Relaxed structures: Fe3Ni4

Films of Fe3Ni4 with (001) faces were cut to different thicknesses. Each has the bulk's composition, and bare surfaces. Indices refer to the conventional cell of the ordered crystal (C2/m). On the cubic axes of the simpler crystal in which Fe and Ni aren't told apart, (001) is of the type {331}. The in-plane lattice was held at the bulk's, and all atoms relaxed.

The (001) surface of Fe3Ni4 (C2/m), 5.8 Å film, spin-polarized, relaxed in PBE:
7
Lattice="5.5423 0 0 -0.576 2.4603 0 0 0 17.942" pbc="T T F"
Ni 3.62 0.848 6.607
Ni 0.29 0.068 7.355
Fe 1.914 1.746 8.059
Fe 4.209 0.985 8.971
Fe 0.961 0.225 9.883
Ni 2.585 1.903 10.587
Ni 4.798 1.123 11.335

The (001) surface of Fe3Ni4 (C2/m), 11.6 Å film, spin-polarized, relaxed in PBE:
14
Lattice="5.5423 0 0 -0.576 2.4603 0 0 0 23.743" pbc="T T F"
Ni 3.64 0.852 6.605
Ni 0.281 0.066 7.379
Fe 1.923 1.748 8.032
Fe 4.18 0.979 8.98
Fe 0.978 0.229 9.828
Ni 2.598 1.906 10.663
Ni 4.835 1.132 11.435
Ni 1.491 0.349 12.308
Ni 3.152 2.036 13.08
Fe -0.194 1.252 13.915
Fe 2.146 0.502 14.763
Fe 3.827 2.194 15.711
Ni 0.503 1.415 16.364
Ni 2.686 0.629 17.138

The (001) surface of Fe3Ni4 (C2/m), 17.4 Å film, spin-polarized, relaxed in PBE:
21
Lattice="5.5423 0 0 -0.576 2.4603 0 0 0 29.5439" pbc="T T F"
Ni 3.642 0.853 6.608
Ni 0.286 0.067 7.378
Fe 1.927 1.749 8.037
Fe 4.185 0.98 8.98
Fe 0.976 0.229 9.831
Ni 2.601 1.906 10.662
Ni 4.831 1.131 11.439
Ni 1.499 0.351 12.305
Ni 3.147 2.034 13.097
Fe -0.178 1.256 13.895
Fe 2.117 0.496 14.772
Fe 3.837 2.196 15.649
Ni 0.512 1.417 16.447
Ni 2.736 0.64 17.239
Ni 4.37 2.321 18.105
Ni 1.058 1.545 18.882
Fe 3.259 0.763 19.713
Fe 0.05 0.012 20.564
Fe 1.732 1.703 21.507
Ni 3.949 0.925 22.166
Ni 0.593 0.139 22.936
